Relaxed structures: WC

In WC, a fraction x of the W atoms was replaced by Mo. Every composition used one cell of 8 atoms with 4 of these sites, and the atoms and the lattice relaxed.

WC (P21/m), relaxed in PBEsol (our DFT code):
{"group": "P2_1/m", "cell": {"a": 3.026, "b": 2.965, "c": 5.117, "beta": 107.16}, "sites": [["C", "2e", 0.3689, 0.25, 0.7384], ["W", "2e", 0.1474, 0.25, 0.2941]]}

WC (P21/m), relaxed in r2SCAN-L (VASP):
{"group": "P2_1/m", "cell": {"a": 3.029, "b": 2.985, "c": 5.313, "beta": 106.49}, "sites": [["C", "2e", 0.3675, 0.25, 0.7358], ["W", "2e", 0.151, 0.25, 0.3016]]}

WC (P21/m), relaxed in HSE06 (our DFT code):
{"group": "P2_1/m", "cell": {"a": 3.01, "b": 2.965, "c": 5.223, "beta": 106.62}, "sites": [["C", "2e", 0.3669, 0.75, 0.7352], ["W", "2e", 0.151, 0.75, 0.3003]]}

MoW3C4 (Cm), relaxed in PBEsol (our DFT code):
{"group": "Cm", "cell": {"a": 6.041, "b": 5.937, "c": 5.105, "beta": 107.3}, "sites": [["C", "2a", 0.0597, 0.5, 0.7373], ["C", "2a", 0.0609, 0, 0.7438], ["C", "4b", 0.1908, 0.2502, 0.2637], ["Mo", "2a", 0.4485, 0.5, 0.2921], ["W", "2a", 0.4473, 0, 0.2912], ["W", "4b", 0.301, 0.2499, 0.7041]]}

MoW3C4 (Cm), relaxed in r2SCAN (our DFT code):
{"group": "Cm", "cell": {"a": 6.04, "b": 5.957, "c": 5.262, "beta": 106.75}, "sites": [["C", "2a", 0.0586, 0.5, 0.7322], ["C", "2a", 0.0597, 0, 0.7394], ["C", "4b", 0.1921, 0.2501, 0.2691], ["Mo", "2a", 0.4499, 0.5, 0.2986], ["W", "2a", 0.449, 0, 0.2984], ["W", "4b", 0.2993, 0.2498, 0.6966]]}

MoW3C4 (Cm), relaxed in HSE06 (our DFT code):
{"group": "Cm", "cell": {"a": 6.02, "b": 5.931, "c": 5.208, "beta": 107.11}, "sites": [["C", "2a", 0.0597, 0.5, 0.7344], ["C", "2a", 0.0605, 0, 0.7388], ["C", "4b", 0.191, 0.2501, 0.2673], ["Mo", "2a", 0.449, 0.5, 0.2977], ["W", "2a", 0.4483, 0, 0.2977], ["W", "4b", 0.3003, 0.2498, 0.6984]]}

MoWC2 (P-1), relaxed in PBEsol (our DFT code):
{"group": "P-1", "cell": {"a": 4.233, "b": 4.233, "c": 5.094, "alpha": 77.61, "beta": 77.68, "gamma": 89.12}, "sites": [["C", "2i", 0.0592, 0.3099, 0.2647], ["C", "2i", 0.4392, 0.1892, 0.7416], ["Mo", "2i", 0.4489, 0.6984, 0.7057], ["W", "2i", 0.0523, 0.8028, 0.293]]}

MoWC2 (P-1), relaxed in r2SCAN (our DFT code):
{"group": "P-1", "cell": {"a": 4.246, "b": 4.246, "c": 5.237, "alpha": 77.94, "beta": 78.08, "gamma": 89.24}, "sites": [["C", "2i", 0.0575, 0.3086, 0.2711], ["C", "2i", 0.441, 0.1905, 0.7359], ["Mo", "2i", 0.4504, 0.6999, 0.6997], ["W", "2i", 0.0504, 0.8016, 0.2995]]}

MoWC2 (P-1), relaxed in r2SCAN-L (VASP):
{"group": "P-1", "cell": {"a": 4.26, "b": 4.261, "c": 5.246, "alpha": 77.86, "beta": 78.05, "gamma": 89.23}, "sites": [["C", "2i", 0.0581, 0.3093, 0.2696], ["C", "2i", 0.4407, 0.1899, 0.7373], ["Mo", "2i", 0.4499, 0.6993, 0.7011], ["W", "2i", 0.0506, 0.8021, 0.2982]]}

MoWC2 (P-1), relaxed in HSE06 (our DFT code):
{"group": "P-1", "cell": {"a": 4.224, "b": 4.225, "c": 5.188, "alpha": 77.64, "beta": 77.73, "gamma": 89.16}, "sites": [["C", "2i", 0.0595, 0.3101, 0.268], ["C", "2i", 0.4393, 0.1889, 0.7369], ["Mo", "2i", 0.449, 0.6986, 0.7004], ["W", "2i", 0.0515, 0.8023, 0.2988]]}

Mo3WC4 (Cm), relaxed in r2SCAN (our DFT code):
{"group": "Cm", "cell": {"a": 6.042, "b": 5.972, "c": 5.223, "beta": 106.97}, "sites": [["C", "2a", 0.4421, 0.5, 0.2682], ["C", "2a", 0.4431, 0, 0.2752], ["C", "4b", 0.3088, 0.2499, 0.7338], ["Mo", "2a", 0.0492, 0, 0.697], ["Mo", "4b", 0.1989, 0.2502, 0.2968], ["W", "2a", 0.0502, 0.5, 0.6985]]}

Mo3WC4 (Cm), relaxed in HSE06 (our DFT code):
{"group": "Cm", "cell": {"a": 6.019, "b": 5.927, "c": 5.166, "beta": 107.6}, "sites": [["C", "2a", 0.4393, 0.5, 0.2656], ["C", "2a", 0.4404, 0, 0.2707], ["C", "4b", 0.3112, 0.25, 0.736], ["Mo", "2a", 0.0511, 0, 0.6987], ["Mo", "4b", 0.1974, 0.2501, 0.2965], ["W", "2a", 0.0518, 0.5, 0.7001]]}

MoC (P21/m), relaxed in PBEsol (our DFT code):
{"group": "P2_1/m", "cell": {"a": 3.008, "b": 2.974, "c": 5.052, "beta": 107.02}, "sites": [["C", "2e", 0.3672, 0.75, 0.7375], ["Mo", "2e", 0.1479, 0.75, 0.2933]]}

MoC (P21/m), relaxed in r2SCAN (our DFT code):
{"group": "P2_1/m", "cell": {"a": 3.022, "b": 2.989, "c": 5.196, "beta": 106.5}, "sites": [["C", "2e", 0.3627, 0.75, 0.7298], ["Mo", "2e", 0.1517, 0.75, 0.2995]]}

MoC (P21/m), relaxed in r2SCAN-L (VASP):
{"group": "P2_1/m", "cell": {"a": 3.032, "b": 2.999, "c": 5.192, "beta": 106.36}, "sites": [["C", "2e", 0.3618, 0.75, 0.7313], ["Mo", "2e", 0.1522, 0.75, 0.298]]}

MoC (P21/m), relaxed in HSE06 (our DFT code):
{"group": "P2_1/m", "cell": {"a": 3.009, "b": 2.963, "c": 5.107, "beta": 106.29}, "sites": [["C", "2e", 0.3613, 0.75, 0.7334], ["Mo", "2e", 0.1532, 0.75, 0.2985]]}
